Relaxed structures: NbIrGe

One point defect at a time was put into NbIrGe: Nb vacancy; Ge-on-Nb antisite; Li interstitial. The perfect cell has 24 atoms. Its lattice was held, and the atoms relaxed.

A neutral Nb vacancy in NbIrGe (F-43m), 24-atom cell, spin-polarized, relaxed in r2SCAN:
{"group": "F-43m", "cell": {"a": 11.973}, "sites": [["Ge", "4c", 0.25, 0.25, 0.25], ["Ge", "4d", 0.25, 0.25, 0.75], ["Ge", "24f", 0, 0, 0.2509], ["Ir", "16e", 0.1256, 0.1256, 0.1256], ["Ir", "16e", 0.1257, 0.1257, 0.6257], ["Nb", "4b", 0, 0, 0.5], ["Nb", "24g", 0.0025, 0.25, 0.75]]}

A neutral Nb vacancy in NbIrGe (F-43m), 24-atom cell, spin-polarized, relaxed in PBEsol:
{"group": "F-43m", "cell": {"a": 11.916}, "sites": [["Ge", "4c", 0.25, 0.25, 0.25], ["Ge", "4d", 0.25, 0.25, 0.75], ["Ge", "24f", 0, 0, 0.2509], ["Ir", "16e", 0.1253, 0.1253, 0.1253], ["Ir", "16e", 0.1257, 0.1257, 0.6257], ["Nb", "4b", 0, 0, 0.5], ["Nb", "24g", 0.0023, 0.25, 0.75]]}

A neutral Ge-on-Nb antisite in NbIrGe (F-43m), 24-atom cell, spin-polarized, relaxed in r2SCAN:
{"group": "F-43m", "cell": {"a": 11.973}, "sites": [["Ge", "4a", 0, 0, 0], ["Ge", "4c", 0.25, 0.25, 0.25], ["Ge", "4d", 0.25, 0.25, 0.75], ["Ge", "24f", 0, 0, 0.2506], ["Ir", "16e", 0.1246, 0.1246, 0.1246], ["Ir", "16e", 0.1253, 0.1253, 0.6253], ["Nb", "4b", 0, 0, 0.5], ["Nb", "24g", 0.0002, 0.25, 0.75]]}

A neutral Ge-on-Nb antisite in NbIrGe (F-43m), 24-atom cell, spin-polarized, relaxed in PBEsol:
{"group": "F-43m", "cell": {"a": 11.916}, "sites": [["Ge", "4a", 0, 0, 0], ["Ge", "4c", 0.25, 0.25, 0.25], ["Ge", "4d", 0.25, 0.25, 0.75], ["Ge", "24f", 0, 0, 0.2508], ["Ir", "16e", 0.1247, 0.1247, 0.1247], ["Ir", "16e", 0.1253, 0.1253, 0.6253], ["Nb", "4b", 0, 0, 0.5], ["Nb", "24g", 0.0001, 0.25, 0.75]]}

A neutral Li interstitial in NbIrGe (F-43m), 24-atom cell, spin-polarized, relaxed in PBEsol:
{"group": "F-43m", "cell": {"a": 11.916}, "sites": [["Ge", "16e", 0.1239, 0.1239, 0.3761], ["Ge", "16e", 0.1268, 0.1268, 0.8732], ["Ir", "4c", 0.25, 0.25, 0.25], ["Ir", "4d", 0.25, 0.25, 0.75], ["Ir", "24f", 0, 0, 0.2487], ["Li", "4a", 0, 0, 0], ["Nb", "16e", 0.125, 0.125, 0.625], ["Nb", "16e", 0.1278, 0.1278, 0.1278]]}
